Relaxed structures: ZrNbNi2

In ZrNbNi2, every Ni atom was replaced by Fe, Ir or Pt. Each began in the structure of ZrNbNi2, and the atoms and the lattice relaxed within its symmetry.

ZrNbNi2 (Pm), unstable to distortion according to a learned potential, relaxed in BLYP (VASP):
{"group": "Pm", "cell": {"a": 3.285, "b": 4.045, "c": 5.182, "beta": 108.09}, "sites": [["Nb", "1a", 0.861, 0, 0.2211], ["Ni", "1a", 0.5779, 0, 0.6563], ["Ni", "1b", 0.4182, 0.5, 0.3342], ["Zr", "1b", 0.1429, 0.5, 0.7884]]}

ZrNbFe2 (Amm2), relaxed in PBEsol (GPAW):
{"group": "Amm2", "cell": {"a": 4.037, "b": 3.072, "c": 9.49}, "sites": [["Fe", "2a", 0, 0, 0.5839], ["Fe", "2b", 0.5, 0, 0.4123], ["Nb", "2a", 0, 0, 0.8587], ["Zr", "2b", 0.5, 0, 0.1452]]}

ZrNbFe2 (started in Amm2), relaxed in BLYP (VASP):
{"group": "Pm", "cell": {"a": 3.182, "b": 4.097, "c": 5.109, "beta": 108.11}, "sites": [["Fe", "1a", 0.5853, 0, 0.6706], ["Fe", "1b", 0.4107, 0.5, 0.3213], ["Nb", "1a", 0.8595, 0, 0.2188], ["Zr", "1b", 0.1445, 0.5, 0.7893]]}

ZrNbIr2 (Amm2), relaxed in PBEsol (GPAW):
{"group": "Amm2", "cell": {"a": 4.391, "b": 3.041, "c": 10.117}, "sites": [["Ir", "2a", 0, 0, 0.5911], ["Ir", "2b", 0.5, 0, 0.4077], ["Nb", "2a", 0, 0, 0.855], ["Zr", "2b", 0.5, 0, 0.1462]]}

ZrNbIr2 (started in Amm2), relaxed in BLYP (VASP):
{"group": "Pm", "cell": {"a": 3.203, "b": 4.422, "c": 5.442, "beta": 107.09}, "sites": [["Ir", "1a", 0.5946, 0, 0.6899], ["Ir", "1b", 0.4053, 0.5, 0.31], ["Nb", "1a", 0.8556, 0, 0.2104], ["Zr", "1b", 0.1445, 0.5, 0.7898]]}

ZrNbPt2 (Amm2), unstable to distortion according to a learned potential, relaxed in PBEsol (GPAW):
{"group": "Amm2", "cell": {"a": 4.628, "b": 2.861, "c": 10.369}, "sites": [["Nb", "2a", 0, 0, 0.8521], ["Pt", "2a", 0, 0, 0.5876], ["Pt", "2b", 0.5, 0, 0.411], ["Zr", "2b", 0.5, 0, 0.1493]]}

ZrNbIr2 (Pm), held on the lattice of ZrNbNi2, relaxed in r2SCAN (VASP):
{"group": "Pm", "cell": {"a": 3.194, "b": 3.972, "c": 5.116, "beta": 107.64}, "sites": [["Ir", "1a", 0.5934, 0, 0.6877], ["Ir", "1b", 0.4062, 0.5, 0.3112], ["Nb", "1a", 0.8571, 0, 0.2107], ["Zr", "1b", 0.1433, 0.5, 0.7903]]}

ZrNbIr2 (Pm), held on the lattice of ZrNbNi2, relaxed in PBEsol (GPAW):
{"group": "Pm", "cell": {"a": 3.163, "b": 3.962, "c": 5.067, "beta": 107.63}, "sites": [["Ir", "1a", 0.5919, 0, 0.6853], ["Ir", "1b", 0.4075, 0.5, 0.3131], ["Nb", "1a", 0.8565, 0, 0.2093], ["Zr", "1b", 0.1441, 0.5, 0.7923]]}

ZrNbIr2 (Pm), held on the lattice of ZrNbNi2, relaxed in BLYP (VASP):
{"group": "Pm", "cell": {"a": 3.285, "b": 4.045, "c": 5.179, "beta": 107.96}, "sites": [["Ir", "1a", 0.595, 0, 0.6898], ["Ir", "1b", 0.4051, 0.5, 0.3102], ["Nb", "1a", 0.8565, 0, 0.21], ["Zr", "1b", 0.1434, 0.5, 0.79]]}
